Relaxed structures: RuCoNi

In RuCoNi, one Ni atom in 9 was replaced by Cu, Zn or Pt. All runs used one cell of 27 atoms, in which the atoms and the lattice relaxed.

RuCoNi (I4mm), spin-polarized, relaxed in PBEsol:
{"group": "I4mm", "cell": {"a": 2.551, "c": 10.484}, "sites": [["Co", "2a", 0, 0, 0.3328], ["Ni", "2a", 0, 0, 0.671], ["Ru", "2a", 0, 0, 0.9961]]}

Cu substituting for Ni in RuCoNi (I4mm), 1 in 9, spin-polarized, relaxed in PBEsol:
{"group": "I4mm", "cell": {"a": 7.663, "c": 10.494}, "sites": [["Co", "2a", 0, 0, 0.3328], ["Co", "8c", 0.1687, 0.1687, 0.8338], ["Co", "8d", 0, 0.3335, 0.3329], ["Cu", "2a", 0, 0, 0.6742], ["Ni", "8c", 0.1667, 0.1667, 0.1706], ["Ni", "8d", 0, 0.3349, 0.671], ["Ru", "2a", 0, 0, 0.9949], ["Ru", "8c", 0.1672, 0.1672, 0.4951], ["Ru", "8d", 0, 0.3336, 0.9961]]}

Cu substituting for Ni in RuCoNi (I4mm), 1 in 9, spin-polarized, relaxed in r2SCAN (doubtful):
{"group": "I4mm", "cell": {"a": 7.718, "c": 10.782}, "sites": [["Co", "2a", 0, 0, 0.3277], ["Co", "8c", 0.1682, 0.1682, 0.8299], ["Co", "8d", 0, 0.3334, 0.3283], ["Cu", "2a", 0, 0, 0.6728], ["Ni", "8c", 0.1672, 0.1672, 0.1715], ["Ni", "8d", 0, 0.335, 0.6719], ["Ru", "2a", 0, 0, 0.9999], ["Ru", "8c", 0.1671, 0.1671, 0.4982], ["Ru", "8d", 0, 0.3338, 0.0002]]}

Zn substituting for Ni in RuCoNi (I4mm), 1 in 9, spin-polarized, relaxed in PBEsol:
{"group": "I4mm", "cell": {"a": 7.67, "c": 10.524}, "sites": [["Co", "2a", 0, 0, 0.3329], ["Co", "8c", 0.1695, 0.1695, 0.8348], ["Co", "8d", 0, 0.3339, 0.3328], ["Ni", "8c", 0.1668, 0.1668, 0.1704], ["Ni", "8d", 0, 0.3354, 0.6708], ["Ru", "2a", 0, 0, 0.9951], ["Ru", "8c", 0.1675, 0.1675, 0.4939], ["Ru", "8d", 0, 0.3341, 0.9962], ["Zn", "2a", 0, 0, 0.6765]]}

Zn substituting for Ni in RuCoNi (I4mm), 1 in 9, spin-polarized, relaxed in r2SCAN (doubtful):
{"group": "I4mm", "cell": {"a": 7.745, "c": 10.74}, "sites": [["Co", "2a", 0, 0, 0.3272], ["Co", "8c", 0.1704, 0.1704, 0.832], ["Co", "8d", 0, 0.3338, 0.3279], ["Ni", "8c", 0.1671, 0.1671, 0.1712], ["Ni", "8d", 0, 0.3351, 0.6721], ["Ru", "2a", 0, 0, 0.9964], ["Ru", "8c", 0.1677, 0.1677, 0.4972], ["Ru", "8d", 0, 0.3346, 0.0001], ["Zn", "2a", 0, 0, 0.6748]]}

Pt substituting for Ni in RuCoNi (I4mm), 1 in 9, spin-polarized, relaxed in PBEsol:
{"group": "I4mm", "cell": {"a": 7.672, "c": 10.609}, "sites": [["Co", "2a", 0, 0, 0.3325], ["Co", "8c", 0.1685, 0.1685, 0.8356], ["Co", "8d", 0, 0.3334, 0.333], ["Ni", "8c", 0.1665, 0.1665, 0.1706], ["Ni", "8d", 0, 0.3366, 0.6703], ["Pt", "2a", 0, 0, 0.6738], ["Ru", "2a", 0, 0, 0.9975], ["Ru", "8c", 0.1679, 0.1679, 0.4934], ["Ru", "8d", 0, 0.3333, 0.9962]]}

Pt substituting for Ni in RuCoNi (I4mm), 1 in 9, spin-polarized, relaxed in r2SCAN (doubtful):
{"group": "I4mm", "cell": {"a": 7.734, "c": 10.879}, "sites": [["Co", "2a", 0, 0, 0.329], ["Co", "8c", 0.1706, 0.1706, 0.8314], ["Co", "8d", 0, 0.3331, 0.3283], ["Ni", "8c", 0.1655, 0.1655, 0.1714], ["Ni", "8d", 0, 0.3374, 0.6715], ["Pt", "2a", 0, 0, 0.6737], ["Ru", "2a", 0, 0, 0.9992], ["Ru", "8c", 0.169, 0.169, 0.4974], ["Ru", "8d", 0, 0.3338, 0.9995]]}
